Trigonal Ga2SbB3As6 from first principles

Ga2SbB3As6 was derived from Ga2AlB3N6 (P3m1; itself made from BN by substitution) by replacing N by P, then replacing Al by In, then replacing P by As, then replacing In by Sb.

Method
Structure relaxed by rev-vdW-DF2 in the program VASP.

Computing times, on virtual CPUs of a shared server
Method | k-points | One run
rev-vdW-DF2 (VASP) | 10×10×2 | 2.3 min on 6 CPUs
r2SCAN+rVV10 (VASP) | 10×10×2 | 9.4 min on 8 CPUs
One run is the wall time to compute the 12-atom cell from scratch, at fixed geometry with those k-points, plus any analysis of its bands, orbitals and charges, which differs between methods.

A machine-learned potential finds that this structure, once disturbed, distorts and gains at least 118 meV per atom. The density of states is a broadened average over interpolated bands, and can be 20% or more from the value at the Fermi level itself.

Structure
The crystal is trigonal (P3m1). Its primitive cell in POSCAR format:
Ga2SbB3As6
1.0
3.5358 0 0
-1.7679 3.0621 0
0 0 19.618
B As Sb Ga
3 6 1 2
Direct
0 0 0.1989
0 0 0.1097
0 0 0.9132
0.6667 0.3333 0.0751
0.3333 0.6667 0.2342
0.6667 0.3333 0.3503
0.3333 0.6667 0.5585
0.6667 0.3333 0.7303
0.3333 0.6667 0.9443
0 0 0.4404
0 0 0.639
0 0 0.8062

Properties
Method | Formation energy (eV/atom) | Volume per atom (Å³) | Density of states within 0.4 eV of E_F (states/eV per atom)
rev-vdW-DF2 | 0.240 | 17.70 | 0.41

It has no band gap in rev-vdW-DF2.

Stability
In rev-vdW-DF2 it is unstable against its elements.